Relaxed structures: NbWMo2S8

Hydrostatic pressure was applied to NbWMo2S8. The atoms and the lattice relaxed at each pressure.

NbWMo2S8 (Pmm2), at 1.5 GPa, relaxed in PBE+D3(BJ) (VASP):
{"group": "Pmm2", "cell": {"a": 3.176, "b": 11.736, "c": 5.506}, "sites": [["Mo", "1b", 0, 0.5, 0.335], ["Mo", "1c", 0.5, 0, 0.1679], ["Nb", "1d", 0.5, 0.5, 0.8303], ["S", "2g", 0, 0.1325, 0.3338], ["S", "2g", 0, 0.365, 0.662], ["S", "2h", 0.5, 0.1324, 0.8336], ["S", "2h", 0.5, 0.3674, 0.171], ["W", "1a", 0, 0, 0.666]]}

NbWMo2S8 (Pmm2), at 3 GPa, relaxed in PBE+D3(BJ) (VASP):
{"group": "Pmm2", "cell": {"a": 3.163, "b": 11.596, "c": 5.483}, "sites": [["Mo", "1b", 0, 0.5, 0.3349], ["Mo", "1c", 0.5, 0, 0.1679], ["Nb", "1d", 0.5, 0.5, 0.8304], ["S", "2g", 0, 0.1342, 0.3338], ["S", "2g", 0, 0.3632, 0.662], ["S", "2h", 0.5, 0.1341, 0.8337], ["S", "2h", 0.5, 0.3656, 0.1709], ["W", "1a", 0, 0, 0.6661]]}

NbWMo2S8 (Pmm2), at 6 GPa, relaxed in PBE+D3(BJ) (VASP):
{"group": "Pmm2", "cell": {"a": 3.138, "b": 11.379, "c": 5.44}, "sites": [["Mo", "1b", 0, 0.5, 0.3347], ["Mo", "1c", 0.5, 0, 0.1679], ["Nb", "1d", 0.5, 0.5, 0.8308], ["S", "2g", 0, 0.137, 0.3336], ["S", "2g", 0, 0.3604, 0.662], ["S", "2h", 0.5, 0.1369, 0.8339], ["S", "2h", 0.5, 0.3628, 0.1708], ["W", "1a", 0, 0, 0.6661]]}
